Crystal record: TiPd2Te4Se2 (P3m1)

The starting structure is that of PdTe2 (P-3m1), with 1/3 of the Pd replaced by Ti and 1/3 of the Te replaced by Se in one ordered arrangement.

Method
PBE+D3(BJ): plane-wave DFT (VASP), gave the structure

Computing times, on virtual CPUs of a shared server
Method | k-points | One run
PBE+D3(BJ) (VASP) | 9×9×2 | 3.3 min on 1 CPU
One run is the wall time to compute the 9-atom cell from scratch, at fixed geometry with those k-points, plus any analysis of its bands, orbitals and charges, which differs between methods.

The density of states is a broadened average over interpolated bands, and can be 20% or more from the value at the Fermi level itself. The k-mesh alone can make changes of about 3% in the density of states, so its trend here is hardly resolved.

Properties
Property | PBE+D3(BJ)
Formation energy (eV/atom) | −0.421
Volume per atom (Å³) | 22.99
Density of states at E_F (states/eV per atom) | 0.52

It has no band gap in PBE+D3(BJ), and the states at the Fermi level are mainly Ti d, Pd d and Te p.

Structure
The crystal is trigonal (P3m1). Its primitive cell in POSCAR format:
TiPd2Te4Se2
1.0
3.8479 0 0
-1.924 3.3324 0
0 0 16.1365
Ti Se Pd Te
1 2 2 4
Direct
0 0 0.328
0.3333 0.6667 0.0708
0.3333 0.6667 0.766
0 0 0.9924
0 0 0.6861
0.6667 0.3333 0.225
0.3333 0.6667 0.4311
0.6667 0.3333 0.5968
0.6667 0.3333 0.9038